Relaxed structures: BaCaHf2O6

The Ca and Ba atoms of BaCaHf2O6 were arranged in different patterns on the sites that they share. All patterns used one cell of 20 atoms with 4 of these sites, and the atoms and the lattice relaxed.

BaCaHf2O6 (I4mm), relaxed in LDA:
{"group": "I4mm", "cell": {"a": 5.756, "c": 8.292}, "sites": [["Ba", "2a", 0, 0, 0.7959], ["Ca", "2a", 0, 0, 0.3531], ["Hf", "4b", 0, 0.5, 0.0415], ["O", "4b", 0, 0.5, 0.2812], ["O", "8c", 0.2408, 0.2408, 0.5164]]}

BaCaHf2O6 (P4mm), P4mm order with 67% unlike pairs, unstable to distortion according to a learned potential, relaxed in LDA:
{"group": "P4mm", "cell": {"a": 5.76, "c": 4.135}, "sites": [["Ba", "1b", 0.5, 0.5, 0.5808], ["Ca", "1a", 0, 0, 0.7185], ["Hf", "2c", 0, 0.5, 0.0819], ["O", "2c", 0, 0.5, 0.5627], ["O", "4d", 0.2463, 0.2463, 0.0329]]}

BaCaHf2O6 (P4mm), P4mm order with 33% unlike pairs, unstable to distortion according to a learned potential, relaxed in LDA:
{"group": "P4mm", "cell": {"a": 4.064, "c": 8.262}, "sites": [["Ba", "1b", 0.5, 0.5, 0.8067], ["Ca", "1b", 0.5, 0.5, 0.3301], ["Hf", "1a", 0, 0, 0.0475], ["Hf", "1a", 0, 0, 0.5373], ["O", "1a", 0, 0, 0.2854], ["O", "1a", 0, 0, 0.7801], ["O", "2c", 0, 0.5, 0.0258], ["O", "2c", 0, 0.5, 0.5107]]}
